Computed properties of CaHfAg7Hg3 (Pm)

CaHfAg7Hg3 was derived from CaHfCu7Hg3 (Pm; itself made from Ce2Cu7Zn3 by substitution) by replacing Cu by Ag.

How was it computed?
VASP relaxed the cell in PBEsol, with PBE PAW potentials (Ca_sv, Ag, Hf_pv, Hg), a 500 eV cutoff, Gaussian smearing of 0.1 eV. A copy was also relaxed with the machine-learned potential MACE-MPA-0.

Computing times, on virtual CPUs of a shared server
Method | k-points | One run
PBEsol (VASP) | 6×7×3 | 2.1 min on 4 CPUs
MACE-MPA-0 | n/a | under 1 s on 1 CPU
One run is the wall time to compute the 12-atom cell from scratch, at fixed geometry with those k-points, plus any analysis of its bands, orbitals and charges, which differs between methods.

An atom moved by 1.1 Å as the cell relaxed, so its bonds may not be those that it was built with. The cell's proportions changed by 26% as it relaxed. The density of states is a broadened average over interpolated bands, and can be 20% or more from the value at the Fermi level itself.

Where are the atoms?
data_CaHfAg7Hg3
_symmetry_space_group_name_H-M 'Pm'
_symmetry_Int_Tables_number 6
_cell_length_a 5.174
_cell_length_b 4.81
_cell_length_c 9.155
_cell_angle_alpha 90
_cell_angle_beta 90.38
_cell_angle_gamma 90
loop_
_atom_site_label
_atom_site_fract_x
_atom_site_fract_y
_atom_site_fract_z
Ca1 0.2499 0 0.2466
Ag1 0.398 0.5 0.4291
Ag2 0.4353 0.5 0.0651
Ag3 0.9199 0.5 0.5813
Ag4 0.7509 0 0.068
Ag5 0.244 0 0.5903
Ag6 0.2622 0 0.9076
Ag7 0.7457 0 0.438
Hf1 0.7582 0 0.7526
Hg1 0.8621 0.5 0.2627
Hg2 0.4314 0.5 0.7394
Hg3 0.9423 0.5 0.9194

What does the calculation predict?
Formation energy (eV/atom): PBEsol gives −0.079, MACE-MPA-0 gives −0.051
Volume per atom (Å³): PBEsol gives 18.99, MACE-MPA-0 gives 20.34
Bulk modulus (GPa): MACE-MPA-0 gives 56
Density of states within 0.4 eV of E_F (states/eV per atom): PBEsol gives 0.43

It has no band gap in PBEsol.

What is known of its stability?
At 0 K, MACE-MPA-0 finds no imaginary vibration in a supercell of 48 atoms.